Relaxed structures: TiCo2NiSi2

One point defect at a time was put into TiCo2NiSi2: Ni vacancy; Co-on-Ni antisite; C interstitial. The perfect cell has 24 atoms. Its lattice was held, and the atoms relaxed.

A neutral Ni vacancy in TiCo2NiSi2 (P21/m), 24-atom cell, relaxed in r2SCAN:
23
Lattice="-5.6191 3.6237 -0.0657 5.6191 3.6237 0.0657 -0.0751 -3.6237 -6.9123" pbc="T T T"
Co -2.01 0.906 -6.493
Co 3.571 0.906 -6.452
Si 1.172 0.906 -6.294
Si -4.355 0.906 -6.198
Ni -0.22 -0.901 -5.628
Ni -0.22 2.713 -5.628
Ti 2.524 -0.853 -4.771
Ti 2.524 2.665 -4.771
Si -1.268 0.906 -4.399
Si 4.379 0.906 -4.323
Co 0.924 0.906 -3.869
Co 0.882 4.53 -3.855
Co -0.998 -0.882 -3.07
Co -0.998 2.693 -3.07
Si -4.504 2.681 -2.527
Si 1.115 2.754 -2.461
Ti -2.644 0.906 -2.085
Ti 2.976 0.906 -2.077
Ni 0.176 0.906 -1.264
Si -1.258 2.762 -0.772
Si 4.361 2.674 -0.707
Co -3.594 2.752 -0.461
Co 2.025 2.683 -0.395

A neutral Ni vacancy in TiCo2NiSi2 (P21/m), 24-atom cell, relaxed in PBEsol:
23
Lattice="-5.545 3.6301 -0.0592 5.545 3.6301 0.0592 -0.066 -3.6301 -6.9221" pbc="T T T"
Co -1.968 0.908 -6.502
Co 3.54 0.908 -6.475
Si 1.134 0.908 -6.324
Si -4.313 0.908 -6.211
Ni -0.212 -0.901 -5.608
Ni -0.212 2.716 -5.608
Ti 2.482 -0.853 -4.788
Ti 2.482 2.668 -4.788
Si -1.268 0.908 -4.394
Si 4.309 0.908 -4.336
Co 0.924 0.908 -3.876
Co 0.887 4.538 -3.865
Co -0.996 -0.887 -3.069
Co -0.996 2.703 -3.069
Si -4.424 2.681 -2.531
Si 1.121 2.764 -2.472
Ti -2.588 0.908 -2.076
Ti 2.957 0.908 -2.081
Ni 0.173 0.908 -1.301
Si -1.211 2.772 -0.765
Si 4.334 2.674 -0.706
Co -3.553 2.758 -0.453
Co 1.992 2.687 -0.394

A neutral Co-on-Ni antisite in TiCo2NiSi2 (P21/m), 24-atom cell, relaxed in r2SCAN:
24
Lattice="-5.6191 3.6237 -0.0657 5.6191 3.6237 0.0657 -0.0751 -3.6237 -6.9123" pbc="T T T"
Co -2.059 0.906 -6.496
Co 3.568 0.906 -6.436
Si -4.383 0.906 -6.217
Si 1.217 0.906 -6.181
Ni -0.234 -0.906 -5.634
Ni -0.234 2.718 -5.634
Ti -3.057 2.732 -4.845
Ti 2.563 2.704 -4.779
Si -1.24 0.906 -4.398
Si 4.395 0.906 -4.321
Co 0.911 0.906 -3.862
Co 0.931 4.53 -3.859
Co -0.991 -0.901 -3.037
Co -0.991 2.713 -3.037
Si -4.471 2.712 -2.571
Si 1.148 2.724 -2.506
Ti -2.636 0.906 -2.134
Ti 2.983 0.906 -2.064
Ni 0.159 0.906 -1.277
Co 0.154 4.53 -1.316
Si -1.296 2.727 -0.754
Si 4.323 2.708 -0.688
Co -3.64 2.722 -0.483
Co 1.979 2.714 -0.417

A neutral Co-on-Ni antisite in TiCo2NiSi2 (P21/m), 24-atom cell, relaxed in PBEsol:
24
Lattice="-5.545 3.6301 -0.0592 5.545 3.6301 0.0592 -0.066 -3.6301 -6.9221" pbc="T T T"
Co -2.012 0.908 -6.506
Co 3.54 0.908 -6.453
Si -4.336 0.908 -6.232
Si 1.186 0.908 -6.203
Ni -0.221 -0.909 -5.605
Ni -0.221 2.724 -5.605
Ti -3.024 2.74 -4.857
Ti 2.521 2.705 -4.798
Si -1.242 0.908 -4.392
Si 4.324 0.908 -4.323
Co 0.911 0.908 -3.877
Co 0.934 4.538 -3.873
Co -0.986 -0.903 -3.037
Co -0.986 2.718 -3.037
Si -4.39 2.717 -2.581
Si 1.155 2.728 -2.522
Ti -2.586 0.908 -2.123
Ti 2.957 0.908 -2.062
Ni 0.157 0.908 -1.313
Co 0.151 4.538 -1.347
Si -1.256 2.733 -0.742
Si 4.289 2.712 -0.683
Co -3.601 2.726 -0.476
Co 1.944 2.719 -0.416

A neutral C interstitial in TiCo2NiSi2 (P21/m), 24-atom cell, relaxed in r2SCAN:
25
Lattice="-5.6191 3.6237 -0.0657 5.6191 3.6237 0.0657 -0.0751 -3.6237 -6.9123" pbc="T T T"
Co -2.032 0.915 -6.509
Co 3.587 0.897 -6.443
Si -4.345 0.912 -6.192
Si 1.274 0.9 -6.127
Ni -0.211 -0.906 -5.624
Ni -0.206 2.718 -5.615
Ti -3.085 2.718 -4.789
Ti 2.556 2.718 -4.674
Si -1.241 0.939 -4.438
Si 4.378 0.872 -4.372
Co 0.86 0.878 -3.868
Co 0.86 4.558 -3.868
Co -0.989 -0.906 -3.147
Co -0.967 2.718 -3.063
Si -4.534 2.718 -2.544
Si 1.126 2.718 -2.498
Ti -2.669 1.095 -2.159
C 2.971 2.718 -2.22
Ti -2.669 4.34 -2.159
Ni 0.18 0.92 -1.237
Ni 0.18 4.516 -1.237
Si -1.279 2.718 -0.712
Si 4.352 2.718 -0.712
Co -3.65 2.718 -0.421
Co 2.029 2.718 -0.397

A neutral C interstitial in TiCo2NiSi2 (P21/m), 24-atom cell, relaxed in PBEsol:
25
Lattice="-5.545 3.6301 -0.0592 5.545 3.6301 0.0592 -0.066 -3.6301 -6.9221" pbc="T T T"
Co -1.986 0.916 -6.52
Co 3.559 0.899 -6.461
Si -4.294 0.915 -6.205
Si 1.251 0.9 -6.146
Ni -0.2 -0.908 -5.612
Ni -0.193 2.723 -5.593
Ti -3.049 2.723 -4.797
Ti 2.517 2.723 -4.685
Si -1.242 0.938 -4.433
Si 4.303 0.877 -4.374
Co 0.861 0.877 -3.877
Co 0.861 4.568 -3.877
Co -0.97 -0.908 -3.148
Co -0.965 2.723 -3.071
Si -4.449 2.723 -2.547
Si 1.11 2.723 -2.511
Ti -2.623 1.089 -2.153
C 2.941 2.723 -2.214
Ti -2.623 4.357 -2.153
Ni 0.175 0.921 -1.265
Ni 0.175 4.524 -1.265
Si -1.252 2.723 -0.71
Si 4.321 2.723 -0.707
Co -3.612 2.723 -0.414
Co 2 2.723 -0.407
